Relaxed structures: KO3Cl

One point defect at a time was put into KO3Cl: O vacancy (2-fold site); Cl vacancy; K vacancy. The perfect cell has 40 atoms. Its lattice was held, and the atoms relaxed.

KO3Cl (P21/m), relaxed in PBEsol:
{"group": "P2_1/m", "cell": {"a": 4.643, "b": 5.602, "c": 7.078, "beta": 109.15}, "sites": [["Cl", "2e", 0.1269, 0.25, 0.1772], ["K", "2e", 0.3504, 0.25, 0.7072], ["O", "2e", 0.404, 0.25, 0.113], ["O", "4f", 0.1518, 0.0352, 0.3082]]}

A neutral O vacancy (2-fold site) in KO3Cl (P21/m), 40-atom cell, relaxed in PBEsol:
39
Lattice="2.3203 -5.6024 -6.6867 -2.3203 -5.6024 6.6867 -6.9659 0 -6.6851" pbc="T T T"
O -4.565 -5.37 -11.442
K -4.65 -4.135 -8.709
O -2.447 -5.714 -8.624
Cl -2.513 -7.003 -7.728
O -5.331 -9.609 -6.003
O -5.331 -4.397 -6.003
O -0.698 -4.163 -5.891
Cl -6.76 -9.715 -5.563
Cl -6.76 -4.29 -5.563
Cl -2.144 -4.183 -5.5
K 0.027 -7.003 -4.787
O -6.885 -3.034 -4.755
O -2.351 -8.585 -4.676
O -2.351 -5.42 -4.676
O -6.996 -8.571 -4.619
K -4.626 -7.003 -4.626
O -6.996 -5.435 -4.619
O -2.354 -3.014 -4.581
K -4.616 -1.401 -4.543
O 0.039 -8.206 -2.108
O 0.039 -5.8 -2.108
O 0.023 -2.604 -2.074
O -4.632 -8.203 -2.022
O -4.632 -5.803 -2.022
K -6.97 -4.269 -2.023
K -2.392 -9.878 -1.933
K -2.392 -4.128 -1.933
O -4.767 -2.689 -1.937
Cl -0.158 -7.003 -1.233
Cl -0.164 -1.401 -1.197
Cl -4.811 -7.003 -1.138
O -1.59 -7.003 -0.802
O -1.602 -1.401 -0.774
O -6.238 -7.003 -0.687
O -3.018 -4.241 0.796
Cl -4.464 -4.221 1.187
K -2.334 -7.003 1.936
O -4.675 -5.39 2.106
O -2.297 -5.8 4.613

A neutral Cl vacancy in KO3Cl (P21/m), 40-atom cell, spin-polarized, relaxed in PBEsol:
39
Lattice="2.3203 -5.6024 -6.6867 -2.3203 -5.6024 6.6867 -6.9659 0 -6.6851" pbc="T T T"
O -4.637 -5.404 -11.357
O -2.265 -5.767 -8.785
K -4.659 -4.202 -8.743
Cl -2.495 -6.908 -7.836
O -3.925 -6.805 -7.395
O -5.335 -9.804 -5.981
O -0.689 -4.202 -5.921
Cl -6.769 -9.804 -5.55
Cl -2.121 -4.202 -5.49
O -6.58 -4.202 -5.4
K 0.121 -7.125 -4.767
O -6.957 -8.602 -4.67
K -4.614 -7.056 -4.694
O -6.779 -5.33 -4.69
O -6.779 -3.074 -4.69
K -4.614 -1.348 -4.694
O -2.317 -8.601 -4.643
O -2.32 -5.406 -4.616
O -2.32 -2.998 -4.616
O -4.586 -8.239 -2.098
O 0.049 -8.199 -2.077
O 0.051 -5.794 -2.099
K -6.966 -4.202 -2.087
O 0.051 -2.61 -2.099
K -2.28 -9.804 -1.959
O -4.689 -5.839 -1.954
O -4.689 -2.565 -1.954
K -2.312 -4.202 -1.935
Cl -0.15 -6.987 -1.212
Cl -0.15 -1.417 -1.212
Cl -4.815 -7.098 -1.15
O -1.593 -6.985 -0.806
O -1.593 -1.418 -0.806
O -6.245 -7.201 -0.708
O -3.006 -4.202 0.754
Cl -4.445 -4.202 1.168
K -2.2 -6.881 1.919
O -4.638 -5.405 2.044
O -2.271 -5.807 4.609

A neutral K vacancy in KO3Cl (P21/m), 40-atom cell, spin-polarized, relaxed in PBEsol:
39
Lattice="2.3203 -5.6024 -6.6867 -2.3203 -5.6024 6.6867 -6.9659 0 -6.6851" pbc="T T T"
O -4.685 -5.409 -11.273
O -2.278 -5.753 -8.842
K -4.67 -4.202 -8.642
Cl -2.485 -6.934 -7.937
O -3.869 -6.826 -7.397
O -0.745 -4.202 -5.972
O -5.258 -4.202 -5.934
O -5.22 -9.804 -5.655
Cl -6.702 -4.202 -5.532
Cl -2.151 -4.202 -5.465
Cl -6.687 -9.804 -5.423
K -4.605 -7.032 -4.747
K 0.041 -7.03 -4.685
O -6.945 -5.419 -4.716
O -6.945 -2.985 -4.716
K -4.605 -1.372 -4.747
O -7.005 -8.597 -4.586
O -2.306 -8.599 -4.647
O -2.3 -5.406 -4.583
O -2.3 -2.998 -4.583
O -4.598 -8.253 -2.156
O -0.162 -8.148 -2.136
O -4.687 -5.847 -2.079
O -4.687 -2.557 -2.079
K -2.334 -9.804 -1.994
O -0.021 -5.748 -1.991
K -2.411 -4.202 -1.963
O -0.021 -2.655 -1.991
Cl -4.806 -7.072 -1.251
Cl -0.252 -7.001 -1.196
Cl -0.252 -1.402 -1.196
O -6.189 -7.18 -0.71
O -1.663 -6.94 -0.688
O -1.663 -1.464 -0.688
O -3.031 -4.202 0.701
Cl -4.455 -4.202 1.162
K -2.28 -6.976 2.001
O -4.626 -5.407 2.04
O -2.482 -5.858 4.55
